Computed properties of AlInGa4P2Sb4 (Cm)

AlInGa4P2Sb4 was built from InGa2PSb2 (P3m1; itself made from GaSb by substitution) by replacing 50% of the In by Al in an ordered pattern.

How was it computed?
Our DFT code relaxed the cell in r2SCAN, with our DFT code's soft PAW datasets, plane waves to 500 eV, Gaussian smearing of 0.1 eV. A copy was also relaxed with PBEsol (our DFT code) and the machine-learned potential PET-OMat-S.

Computing times, on virtual CPUs of a shared AMD EPYC server
Method | k-points | One run
r2SCAN (our DFT code) | 7×7×7 | 3.9 min on 2 CPUs
PBEsol (our DFT code) | 7×7×7 | 2.2 min on 2 CPUs
r2SCAN-L (VASP) | 7×7×7 | not given
r2SCAN+SOC (our DFT code) | 7×7×7 | 5.1 min on 8 CPUs
HSE06 (our DFT code) | 7×7×7 | 2.7 min on 16 CPUs
PET-OMat-S | n/a | under 1 s on 1 CPU
One run is the wall time to compute the 12-atom cell from scratch, at fixed geometry with those k-points, plus any analysis of its bands, orbitals and charges, which differs between methods.

The formation energy's elemental references include orthorhombic P. The hardness isn't simulated, but is estimated as 0.151 times the shear modulus, by Teter's empirical rule. In tests on known covalent crystals, that was typically within 20% of the measured hardness, and at times 50% off. It leaves out the hardening of real samples by alloying, dopants and other defects.

Where are the atoms?
The crystal is monoclinic, Cm (No. 8), with a = 22.118 Å, b = 4.232 Å, c = 7.340 Å, β = 109.4°. Its sites are P 2a (0.5422, 0, 0.874), 2a (0.0428, 0, 0.378); Ga 2a (0.0105, 0, 0.012), 2a (0.5105, 0, 0.509), 2a (0.6558, 0, 0.986), 2a (0.1556, 0, 0.492); Al 2a (0.3332, 0, 0.999); In 2a (0.8308, 0, 0.499); Sb 2a (0.2042, 0, 0.871), 2a (0.6976, 0, 0.363), 2a (0.8826, 0, 0.894), 2a (0.3841, 0, 0.373).

What does the calculation predict?
Property | r2SCAN | PBEsol | PET-OMat-S
Formation energy (eV/atom) | −0.231 | −0.113 | −0.137
Volume per atom (Å³) | 27.00 | 26.69 | 27.99
Bulk modulus (GPa) | n/a | 56 | 49
Vickers hardness estimate (GPa) | n/a | 4.5 | 4.1

It has no band gap in r2SCAN. It has none in HSE06 either.

What is known of its stability?
At 0 K, r2SCAN finds no imaginary vibration at the zone centre.